Relaxed structures: In2Sb2SeTe5

Films of In2Sb2SeTe5 with (010) faces were cut to different thicknesses. Each has the bulk's composition, and bare surfaces. Indices refer to the conventional cell of the ordered crystal (Cm). On the hexagonal axes of the simpler crystal in which Se and Te aren't told apart, (010) is of the type {11-20}. The in-plane lattice was held at the bulk's, and all atoms relaxed.

In2Sb2SeTe5 (Cm), relaxed in PBE (VASP):
{"group": "Cm", "cell": {"a": 20.839, "b": 4.351, "c": 7.409, "beta": 93.12}, "sites": [["In", "2a", 0.3985, 0.5, 0.2906], ["In", "2a", 0.4058, 0, 0.7971], ["Sb", "2a", 0.0939, 0, 0.6939], ["Sb", "2a", 0.0976, 0.5, 0.183], ["Se", "2a", 0.1644, 0.5, 0.8806], ["Te", "2a", 0.0024, 0.5, 0.5189], ["Te", "2a", 0.1772, 0, 0.3822], ["Te", "2a", 0.3286, 0, 0.1118], ["Te", "2a", 0.3331, 0.5, 0.6203], ["Te", "2a", 0.4984, 0.5, 0.0216]]}

The (010) surface of In2Sb2SeTe5 (Cm), 4.3 Å film, relaxed in PBE (VASP):
20
Lattice="7.4062 0.2685 0 -1.7561 20.7562 0 0 0 15.1352" pbc="T T F"
Te 1.721 13.565 4.98
Te -0.323 9.818 5.425
Sb 3.933 11.874 5.487
Te -1.043 18.412 5.742
Se 5.404 13.899 6.119
Te 3.571 7.055 6.248
Sb 0.119 12.273 6.86
Te 4.223 0.584 6.982
In 1.623 8.676 7.364
In 5.319 8.834 7.471
In 4.441 19.212 7.664
In 0.745 19.054 7.771
Te 3.345 10.962 8.153
Sb 0.998 1.895 8.275
Te 2.693 17.433 8.887
Se 6.282 3.521 9.016
Te -0.165 8.034 9.393
Sb 4.811 1.496 9.648
Te -1.201 20.196 9.711
Te 2.599 3.187 10.155

The (010) surface of In2Sb2SeTe5 (Cm), 6.4 Å film, relaxed in PBE (VASP):
30
Lattice="7.4062 0.2685 0 -1.7561 20.7562 0 0 0 17.2704" pbc="T T F"
Te 3.883 7.638 6.153
Te -0.405 18.021 6.151
Sb 1.02 2.232 6.536
Te -0.703 10.09 6.514
Te 1.433 14.036 6.532
Te 2.401 20.725 6.517
Se 6.243 3.7 6.632
Sb 3.712 12.585 6.585
In 1.35 8.267 6.911
In 4.474 18.933 6.923
Te 0.414 0.219 8.635
Sb 5.122 1.951 8.635
Te 2.605 3.626 8.635
Te 0.103 6.348 8.635
In 5.231 8.475 8.635
Te 2.893 10.601 8.635
Sb 0.222 12.104 8.635
Se 5.149 13.76 8.635
Te 3.246 16.988 8.635
In 0.964 18.822 8.635
In 4.474 18.933 10.348
In 1.35 8.267 10.359
Se 6.243 3.7 10.638
Sb 1.02 2.232 10.734
Sb 3.712 12.585 10.685
Te 1.433 14.036 10.738
Te -0.703 10.09 10.756
Te 2.401 20.725 10.753
Te 3.883 7.638 11.117
Te -0.405 18.021 11.119

The (010) surface of In2Sb2SeTe5 (Cm), 8.5 Å film, relaxed in PBE (VASP):
40
Lattice="7.4062 0.2685 0 -1.7561 20.7562 0 0 0 19.4056" pbc="T T F"
Te 3.496 7.49 5.238
Te -1.077 17.572 5.635
Te -0.379 10.482 5.768
Te 2.443 20.854 6.068
Te 1.766 14.155 6.476
Sb 4.029 12.486 6.559
Sb 1.059 1.827 6.712
Se 6.319 3.57 6.712
In 1.545 8.585 6.874
In 5.29 8.712 6.976
In 4.371 18.974 7.244
In 0.699 18.862 7.348
Sb 0.359 12.291 8.068
Sb 4.981 1.951 8.271
Se 5.436 13.842 8.332
Te 2.541 3.488 8.482
Te -0.194 7.11 8.52
Te 3.317 10.346 8.452
Te -1.275 20.534 8.75
Te 2.613 17.604 8.956
Te 3.491 7.226 10.449
Te -0.397 10.156 10.655
Te 1.663 13.866 10.924
Te -1.072 17.488 10.885
Te 2.438 20.724 10.954
Se 6.314 3.464 11.073
Sb 4.103 12.329 11.134
Sb 1.237 1.912 11.337
In 1.577 8.484 12.058
In 5.249 8.596 12.161
In 4.412 19.09 12.429
In 0.667 18.963 12.531
Sb 0.181 12.205 12.694
Se 5.441 13.948 12.693
Sb 4.907 2.107 12.847
Te 2.644 3.777 12.93
Te 3.321 10.476 13.338
Te 0.499 0.104 13.637
Te -0.199 7.194 13.77
Te 2.618 17.868 14.168
